Crystal record: BaNi2Si2O7 (I4/mmm)

BaNi2Si2O7 was built from BaNi2Sn2O7 (I4/mmm) by replacing Sn by Si.

How was it computed?
We optimised the atoms and lattice with plane-wave r2SCAN in our DFT code, keeping the symmetry. For comparison we relaxed it with the hybrid HSE06 (our DFT code), PBEsol (our DFT code) and the machine-learned potential SevenNet-0.

Computing times, on virtual CPUs of a shared AMD EPYC server
Method | k-points | One run
r2SCAN (our DFT code) | 7×7×7 | 87 s on 1 CPU
PBEsol (our DFT code) | 7×7×7 | 55 s on 1 CPU
MS0 (VASP) | 7×7×7 | not given
r2SCAN+rVV10 (our DFT code) | 7×7×7 | 40 s on 1 CPU
HSE06 (our DFT code) | 7×7×7 | 51 s on 8 CPUs
HISS (our DFT code) | 7×7×7 | 60 s on 8 CPUs
SevenNet-0 | n/a | under 1 s on 1 CPU
PBEsol+DMFT (w2dynamics) | 10×10×10 | not given
One run is the wall time to compute the 12-atom cell from scratch, at fixed geometry with those k-points, plus any analysis of its bands, orbitals and charges, which differs between methods. DMFT's k-points and times are for primitive cells, which can have fewer atoms, and one run covers its bands and all the iterations of its loop.

A machine-learned potential finds that this structure, once disturbed, distorts and gains at least 293 meV per atom. The density of states is a broadened average over interpolated bands, and can be 20% or more from the value at the Fermi level itself. Bulk BaNi2Si2O7 was computed with parallel spins. At its relaxed geometry under PBEsol, the lower of two antiparallel starts ends about 85 meV per magnetic atom lower, so the moment, gap and stability given are not the ground state's.

Where are the atoms?
Tetragonal, I4/mmm (No. 139), with a = 3.899 Å, c = 15.645 Å
O 2b (0, 0, 1/2), 4e (0, 0, 0.2777), 8g (0, 1/2, 0.1185)
Ni 4d (0, 1/2, 1/4)
Si 4e (0, 0, 0.3876)
Ba 2a (0, 0, 0)

What does the calculation predict?
Property | r2SCAN | HSE06 | PBEsol | SevenNet-0
Band gap (eV) | 1.53 | 3.65 | 0.00 | n/a
Formation energy (eV/atom) | −2.136 | −2.152 | −1.908 | n/a
Spin moment per atom (μB) | 0.33 | 0.33 | 0.33 | n/a
Volume per atom (Å³) | 9.91 | 9.86 | 9.81 | 10.22
Density of states within 0.4 eV of E_F (states/eV per atom) | n/a | n/a | 0.31 | n/a
Highest phonon at Γ (cm⁻¹) | 812 | 831 | 782 | 762

In r2SCAN the valence edge is mainly O p and Ni d; the conduction edge is mainly Ni d. The hybrid HISS in our DFT code disagrees on the band gap, giving 4.94 eV. Dynamical mean-field theory (PBEsol+DMFT in w2dynamics; U = 8.9 eV and J = 0.93 eV on Ni d; a static U of 8 eV on O p) describes the paramagnet at 600 K. Such results depend on U and J, and a gap is typically 0.6 eV off. The paramagnet is an insulator, whose gap is set by a wide band with few states. It has a gap of about 3.4 eV and unscreened d moments of up to 1.9 μB.

What is known of its stability?
At 0 K, r2SCAN finds it unstable in this magnetic order.